Relaxed structures: HfTiN2

One point defect at a time was put into HfTiN2: N vacancy (next to 3 Hf and 1 Ti); Hf-on-Ti antisite; B interstitial. The perfect cell has 28 atoms. Its lattice was held, and the atoms relaxed.

HfTiN2 (R3m), relaxed in r2SCAN:
{"group": "R3m", "cell": {"a": 3.354, "c": 16.396}, "sites": [["Hf", "3a", 0, 0, 0.4979], ["N", "3a", 0, 0, 0.3691], ["N", "3a", 0, 0, 0.8807], ["Ti", "3a", 0, 0, 0.0024]]}

A neutral N vacancy (next to 3 Hf and 1 Ti) in HfTiN2 (R3m), 28-atom cell, relaxed in r2SCAN:
{"group": "R3", "cell": {"a": 8.873, "c": 16.396}, "sites": [["Hf", "3a", 0, 0, 0.4983], ["Hf", "9b", 0.047, 0.2391, 0.1655], ["Hf", "9b", 0.1406, 0.7146, 0.4948], ["N", "3a", 0, 0, 0.3687], ["N", "9b", 0.0461, 0.2367, 0.0353], ["N", "9b", 0.0491, 0.2392, 0.5481], ["N", "9b", 0.1406, 0.7145, 0.3674], ["N", "9b", 0.1423, 0.7152, 0.8809], ["Ti", "3a", 0, 0, 0.0111], ["Ti", "9b", 0.0468, 0.2373, 0.6697], ["Ti", "9b", 0.1453, 0.7163, 0.0021]]}

A neutral N vacancy (next to 3 Hf and 1 Ti) in HfTiN2 (R3m), 28-atom cell, relaxed in PBEsol:
{"group": "R3", "cell": {"a": 8.826, "c": 16.301}, "sites": [["Hf", "3a", 0, 0, 0.5012], ["Hf", "9b", 0.0478, 0.809, 0.1709], ["Hf", "9b", 0.1413, 0.4278, 0.5014], ["N", "3a", 0, 0, 0.631], ["N", "9b", 0.0483, 0.8085, 0.7861], ["N", "9b", 0.0488, 0.8086, 0.2984], ["N", "9b", 0.1431, 0.4273, 0.1186], ["N", "9b", 0.1438, 0.4298, 0.6317], ["Ti", "3a", 0, 0, 0.991], ["Ti", "9b", 0.0487, 0.8112, 0.6651], ["Ti", "9b", 0.1427, 0.4286, 0.9971]]}

A neutral Hf-on-Ti antisite in HfTiN2 (R3m), 28-atom cell, relaxed in r2SCAN:
{"group": "R3", "cell": {"a": 8.873, "c": 16.396}, "sites": [["Hf", "3a", 0, 0, 0.0028], ["Hf", "3a", 0, 0, 0.4981], ["Hf", "9b", 0.0483, 0.2379, 0.1658], ["Hf", "9b", 0.1411, 0.7149, 0.497], ["N", "3a", 0, 0, 0.3696], ["N", "3a", 0, 0, 0.876], ["N", "9b", 0.048, 0.2384, 0.5471], ["N", "9b", 0.0487, 0.2473, 0.0372], ["N", "9b", 0.1415, 0.7126, 0.369], ["N", "9b", 0.1425, 0.7153, 0.881], ["Ti", "9b", 0.0448, 0.2342, 0.6682], ["Ti", "9b", 0.1438, 0.7129, 0.0024]]}

A neutral Hf-on-Ti antisite in HfTiN2 (R3m), 28-atom cell, relaxed in PBEsol:
{"group": "R3", "cell": {"a": 8.826, "c": 16.301}, "sites": [["Hf", "3a", 0, 0, 0.5017], ["Hf", "3a", 0, 0, 0.9974], ["Hf", "9b", 0.0481, 0.8077, 0.1695], ["Hf", "9b", 0.1433, 0.4285, 0.5005], ["N", "3a", 0, 0, 0.1243], ["N", "3a", 0, 0, 0.6304], ["N", "9b", 0.0461, 0.8082, 0.2978], ["N", "9b", 0.0484, 0.8092, 0.7857], ["N", "9b", 0.1344, 0.4188, 0.6292], ["N", "9b", 0.1433, 0.4284, 0.1195], ["Ti", "9b", 0.0461, 0.8103, 0.6646], ["Ti", "9b", 0.1439, 0.4323, 0.9986]]}

A neutral B interstitial in HfTiN2 (R3m), 28-atom cell, relaxed in r2SCAN:
29
Lattice="3.3536 3.8724 5.4654 -1.6768 4.8405 -5.4654 -5.0304 0.9681 5.4654" pbc="T T T"
N -1.698 4.844 -3.738
B -2.148 4.614 -1.047
N -3.387 3.876 -0.578
N 0.234 3.728 -0.502
N -1.647 7.069 -0.506
Ti -0.174 5.698 -0.1
Ti -1.521 2.908 0.011
Ti -3.281 6.001 0.046
N -0.011 5.771 1.931
N -1.639 2.883 2.03
N -3.404 5.769 2.012
Hf -3.392 1.999 2.732
Hf 1.67 4.838 2.73
Hf -0.003 7.732 2.663
Hf -1.703 4.854 2.751
Hf -3.383 7.717 2.789
Hf -0.015 1.807 2.863
Hf -5.166 4.887 2.873
N -3.35 1.919 4.82
N 1.683 4.86 4.832
N -1.673 4.898 4.861
N -3.395 7.725 4.887
Ti -1.673 6.829 5.392
Ti -3.215 3.78 5.508
Ti -0.01 4.034 5.501
N -1.716 6.839 7.412
N -3.395 3.849 7.485
N -0.011 3.931 7.474
Ti -1.693 4.823 10.77

A neutral B interstitial in HfTiN2 (R3m), 28-atom cell, relaxed in PBEsol:
29
Lattice="3.3359 3.8519 5.4336 -1.6679 4.8149 -5.4336 -5.0038 0.963 5.4336" pbc="T T T"
N -1.685 4.833 -3.717
B -2.09 4.589 -1.078
N -3.336 3.868 -0.591
N 0.232 3.715 -0.5
N -1.669 7.02 -0.48
Ti -0.181 5.678 -0.083
Ti -1.517 2.884 0.023
Ti -3.289 5.917 0.04
N -0.019 5.744 1.921
N -1.632 2.877 2.018
N -3.393 5.74 2.003
Hf -0.001 7.705 2.623
Hf -3.365 1.982 2.714
Hf -1.691 4.829 2.741
Hf 1.655 4.813 2.702
Hf -5.146 4.861 2.849
Hf -3.368 7.67 2.777
Hf -0.026 1.805 2.86
N -3.333 1.914 4.798
N 1.685 4.839 4.792
N -1.668 4.876 4.841
N -3.379 7.67 4.86
Ti -1.649 6.803 5.375
Ti -3.209 3.77 5.483
Ti 0.003 4.021 5.461
N -3.373 3.822 7.446
N -0.036 3.901 7.426
N -1.699 6.803 7.377
Ti -1.679 4.79 10.71
